Relaxed structures: ZnS

One point defect at a time was put into strained ZnS: S vacancy (site 2 of 2); Zn vacancy (site 1 of 2). The perfect cell has 32 atoms. Its lattice was held, and the atoms relaxed.

ZnS (P63mc), under -1.5% of biaxial strain in the (0001) plane, relaxed in PBEsol (VASP):
{"group": "P6_3mc", "cell": {"a": 3.73, "c": 12.518}, "sites": [["S", "2a", 0, 0, 0.314], ["S", "2b", "1/3", "2/3", 0.5637], ["Zn", "2a", 0, 0, 0.4986], ["Zn", "2b", "1/3", "2/3", 0.7488]]}

A neutral S vacancy (site 2 of 2) in ZnS (P63mc), under -1.5% of biaxial strain in the (0001) plane, 32-atom cell, relaxed in PBEsol (VASP):
31
Lattice="-3.7297 -6.4601 0 7.4595 0 0 0 0 12.5184" pbc="T T T"
Zn 1.852 -3.239 0.059
S -1.812 -5.355 0.742
S 3.74 -2.149 0.806
S 1.926 -5.399 0.942
S 0.018 -2.095 0.942
Zn -1.434 -5.136 2.957
Zn 3.642 -2.206 3.124
Zn 2.187 -5.653 3.364
Zn -0.071 -1.743 3.364
S 1.777 -3.282 3.905
S 5.58 -3.174 3.957
S 3.772 -0.043 3.957
Zn 7.312 -0.087 5.759
Zn 1.848 -3.241 6.212
Zn 5.518 -3.293 6.287
Zn 3.639 -0.037 6.287
S 3.659 -4.451 6.962
S 1.706 -1.068 6.962
S 5.555 -1.102 6.991
S -0.032 -4.327 7.056
Zn 3.697 -4.337 9.319
Zn 1.824 -1.093 9.319
Zn 5.596 -1.077 9.317
Zn -0.012 -4.315 9.372
S 1.851 -3.24 10.216
S 5.569 -3.23 10.168
S 3.718 -0.025 10.168
S 7.445 -0.01 10.195
Zn 0.087 -6.459 12.5
Zn -1.819 -3.158 12.5
Zn 7.457 -0.003 12.505

A neutral Zn vacancy (site 1 of 2) in ZnS (P63mc), under -1.5% of biaxial strain in the (0001) plane, 32-atom cell, relaxed in PBEsol (VASP):
{"group": "P3m1", "cell": {"a": 7.459, "c": 12.518}, "sites": [["S", "1a", 0, 0, 0.3125], ["S", "1a", 0, 0, 0.8152], ["S", "1b", "1/3", "2/3", 0.075], ["S", "1c", "2/3", "1/3", 0.5628], ["S", "3d", 0.0116, 0.5058, 0.3114], ["S", "3d", 0.1671, 0.3342, 0.563], ["S", "3d", 0.3356, 0.1678, 0.0643], ["S", "3d", 0.5, 0.0001, 0.8145], ["Zn", "1a", 0, 0, 0.002], ["Zn", "1a", 0, 0, 0.497], ["Zn", "1c", "2/3", "1/3", 0.7484], ["Zn", "3d", 0.0127, 0.5064, 0.0009], ["Zn", "3d", 0.1667, 0.3334, 0.7483], ["Zn", "3d", 0.3405, 0.1702, 0.2511], ["Zn", "3d", 0.5003, 0.0007, 0.4927]]}
